Relaxed structures: PtCu

In PtCu, every Pt atom was replaced by Al or Ni. Each began in the structure of PtCu, and the atoms and the lattice relaxed within its symmetry.

AlCu (R-3m), relaxed in LDA (Quantum ESPRESSO):
{"group": "R-3m", "cell": {"a": 2.717, "c": 12.04}, "sites": [["Al", "3b", 0, 0, 0.5], ["Cu", "3a", 0, 0, 0]]}

AlCu (R-3m), relaxed in WC (SIESTA):
{"group": "R-3m", "cell": {"a": 2.742, "c": 12.315}, "sites": [["Al", "3b", 0, 0, 0.5], ["Cu", "3a", 0, 0, 0]]}

NiCu (R-3m), relaxed in WC (SIESTA):
{"group": "R-3m", "cell": {"a": 2.472, "c": 12.21}, "sites": [["Cu", "3a", 0, 0, 0], ["Ni", "3b", 0, 0, 0.5]]}

NiCu (R-3m), held on the lattice of PtCu, spin-polarized, relaxed in PBEsol (VASP):
{"group": "R-3m", "cell": {"a": 2.696, "c": 12.774}, "sites": [["Cu", "3a", 0, 0, 0], ["Ni", "3b", 0, 0, 0.5]]}

NiCu (R-3m), held on the lattice of PtCu, spin-polarized, relaxed in LDA (Quantum ESPRESSO):
{"group": "R-3m", "cell": {"a": 2.675, "c": 12.604}, "sites": [["Cu", "3a", 0, 0, 0], ["Ni", "3b", 0, 0, 0.5]]}

NiCu (R-3m), held on the lattice of PtCu, spin-polarized, relaxed in WC (SIESTA):
{"group": "R-3m", "cell": {"a": 2.697, "c": 12.83}, "sites": [["Cu", "3a", 0, 0, 0], ["Ni", "3b", 0, 0, 0.5]]}
